Relaxed structures: Ag5In2

In Ag5In2, every Ag atom was replaced by Ni, Cu, Pd or Au. Each began in the structure of Ag5In2, and the atoms and the lattice relaxed within its symmetry.

Ag5In2 (Cccm), relaxed in PBEsol:
{"group": "Cccm", "cell": {"a": 6.964, "b": 12.592, "c": 5.924}, "sites": [["Ag", "4a", 0, 0, 0.25], ["Ag", "8h", 0, 0.2279, 0.25], ["Ag", "8l", 0.2151, 0.3787, 0.5], ["In", "8l", 0.1923, 0.3962, 0]]}

Ag5In2 (Cccm), relaxed in r2SCAN+rVV10:
{"group": "Cccm", "cell": {"a": 6.974, "b": 12.637, "c": 5.973}, "sites": [["Ag", "4a", 0, 0, 0.25], ["Ag", "8h", 0, 0.2281, 0.25], ["Ag", "8l", 0.2144, 0.3796, 0.5], ["In", "8l", 0.1936, 0.3954, 0]]}

Ni5In2 (Cccm), relaxed in PBEsol:
{"group": "Cccm", "cell": {"a": 6.276, "b": 11.132, "c": 5.257}, "sites": [["In", "8l", 0.1914, 0.3991, 0], ["Ni", "4a", 0, 0, 0.25], ["Ni", "8h", 0, 0.2293, 0.25], ["Ni", "8l", 0.2328, 0.3651, 0.5]]}

Ni5In2 (Cccm), relaxed in r2SCAN+rVV10:
{"group": "Cccm", "cell": {"a": 6.262, "b": 11.133, "c": 5.264}, "sites": [["In", "8l", 0.1919, 0.3989, 0], ["Ni", "4a", 0, 0, 0.25], ["Ni", "8h", 0, 0.2296, 0.25], ["Ni", "8l", 0.2329, 0.3652, 0.5]]}

Cu5In2 (Cccm), relaxed in PBEsol:
{"group": "Cccm", "cell": {"a": 6.479, "b": 11.334, "c": 5.436}, "sites": [["Cu", "4a", 0, 0, 0.25], ["Cu", "8h", 0, 0.2257, 0.25], ["Cu", "8l", 0.2286, 0.3648, 0.5], ["In", "8l", 0.1865, 0.4003, 0]]}

Cu5In2 (Cccm), relaxed in r2SCAN+rVV10:
{"group": "Cccm", "cell": {"a": 6.477, "b": 11.334, "c": 5.445}, "sites": [["Cu", "4a", 0, 0, 0.25], ["Cu", "8h", 0, 0.2258, 0.25], ["Cu", "8l", 0.2286, 0.365, 0.5], ["In", "8l", 0.1872, 0.4, 0]]}

Pd5In2 (Cccm), relaxed in PBEsol:
{"group": "Cccm", "cell": {"a": 6.54, "b": 12.377, "c": 5.666}, "sites": [["In", "8l", 0.2031, 0.3914, 0], ["Pd", "4a", 0, 0, 0.25], ["Pd", "8h", 0, 0.2307, 0.25], ["Pd", "8l", 0.2119, 0.3849, 0.5]]}

Pd5In2 (Cccm), relaxed in r2SCAN+rVV10:
{"group": "Cccm", "cell": {"a": 6.527, "b": 12.45, "c": 5.683}, "sites": [["In", "8l", 0.2045, 0.3907, 0], ["Pd", "4a", 0, 0, 0.25], ["Pd", "8h", 0, 0.2308, 0.25], ["Pd", "8l", 0.2097, 0.3866, 0.5]]}

Au5In2 (Cccm), unstable to distortion according to a learned potential, relaxed in PBEsol:
{"group": "Cccm", "cell": {"a": 6.928, "b": 12.568, "c": 6.012}, "sites": [["Au", "4a", 0, 0, 0.25], ["Au", "8h", 0, 0.2274, 0.25], ["Au", "8l", 0.2102, 0.3819, 0.5], ["In", "8l", 0.192, 0.3964, 0]]}

Au5In2 (Cccm), unstable to distortion according to a learned potential, relaxed in r2SCAN+rVV10:
{"group": "Cccm", "cell": {"a": 6.935, "b": 12.592, "c": 6.04}, "sites": [["Au", "4a", 0, 0, 0.25], ["Au", "8h", 0, 0.2272, 0.25], ["Au", "8l", 0.2073, 0.3836, 0.5], ["In", "8l", 0.1938, 0.3953, 0]]}

Cu5In2 (Cccm), held on the lattice of Ag5In2, relaxed in r2SCAN (doubtful: a control may not isolate what it is meant to, or may not be quite as described):
{"group": "Cccm", "cell": {"a": 7.006, "b": 12.711, "c": 6.035}, "sites": [["Cu", "4a", 0, 0, 0.25], ["Cu", "8h", 0, 0.2733, 0.25], ["Cu", "8l", 0.2031, 0.1527, 0.5], ["In", "8l", 0.2321, 0.1211, 0]]}

Cu5In2 (Cccm), held on the lattice of Ag5In2, relaxed in PBEsol (doubtful: a control may not isolate what it is meant to, or may not be quite as described):
{"group": "Cccm", "cell": {"a": 6.964, "b": 12.592, "c": 5.924}, "sites": [["Cu", "4a", 0, 0, 0.25], ["Cu", "8h", 0, 0.2705, 0.25], ["Cu", "8l", 0.2081, 0.1504, 0.5], ["In", "8l", 0.2391, 0.1185, 0]]}

Cu5In2 (Cccm), held on the lattice of Ag5In2, relaxed in r2SCAN+rVV10 (doubtful: a control may not isolate what it is meant to, or may not be quite as described):
{"group": "Cccm", "cell": {"a": 6.974, "b": 12.637, "c": 5.973}, "sites": [["Cu", "4a", 0, 0, 0.25], ["Cu", "8h", 0, 0.2711, 0.25], ["Cu", "8l", 0.2066, 0.1508, 0.5], ["In", "8l", 0.2372, 0.1194, 0]]}
